Crystal record: Cs2BaCdHgS4 (Cm)

Cs2BaCdHgS4 was modelled from Cs2BaCd2Te4 (C2/m) by replacing Te by S, then replacing 50% of the Cd by Hg in an ordered pattern.

Method
VASP relaxed the cell in r2SCAN, with PBE PAW potentials (S, Cd, Cs_sv, Ba_sv_GW, Hg), a 520 eV cutoff, Gaussian smearing of 0.02 eV. That geometry also served for the hybrid HSE06 (Quantum ESPRESSO). A copy was also relaxed with PBEsol (GPAW).

Computing times, on virtual CPUs of a shared Intel Xeon server
Method | k-points | One run
r2SCAN (VASP) | 5×3×5 | not given
r2SCAN (GPAW) | 5×3×5 | 8.6 min on 8 CPUs
PBEsol (GPAW) | 5×3×5 | 3.8 min on 2 CPUs
MS2 (GPAW) | 5×3×5 | 6 min on 6 CPUs
MGGAC (VASP) | 5×3×5 | not given
SCAN0 (VASP) | 3×2×3 | not given
HSE06 (Quantum ESPRESSO) | 3×2×3 | not given
One run is the wall time to compute the 9-atom cell from scratch, at fixed geometry with those k-points, plus any analysis of its bands, orbitals and charges, which differs between methods.

Spin-orbit coupling is left out of the properties listed below, though the crystal holds Hg. The formation energy's elemental references include the S8 molecule.

Structure
{"space_group": "Cm (No. 8)", "abc_angstrom": [16.906, 4.404, 8.389], "angles": [90, 110.42, 90], "sites": [["Hg", "2a", 0.6675, 0, 0.9672], ["Cd", "2a", 0.329, 0, 0.0269], ["S", "2a", 0.7948, 0, 0.8412], ["S", "2a", 0.2096, 0, 0.163], ["S", "2a", 0.5231, 0, 0.7545], ["S", "2a", 0.4741, 0, 0.2419], ["Cs", "2a", 0.8724, 0, 0.4514], ["Cs", "2a", 0.1268, 0, 0.5486], ["Ba", "2a", 0.0027, 0, 0.0052]]}

Properties
Property | r2SCAN | HSE06 | PBEsol
Band gap (eV) | 1.80 | 2.34 | 1.44
Formation energy (eV/atom) | −1.278 | n/a | −1.122
Volume per atom (Å³) | 32.52 | n/a | 31.15
Bulk modulus (GPa) | 23 | n/a | 22

In r2SCAN the gap is nearly direct; the valence edge is mainly S p; the conduction edge is mainly Hg s and S p. SCAN0 typically makes a semiconductor's gap 0.7 eV too wide. The hybrid SCAN0 in the program VASP disagrees on the band gap, giving 3.23 eV.

Stability
At 0 K, PBEsol finds no imaginary vibration at the zone centre.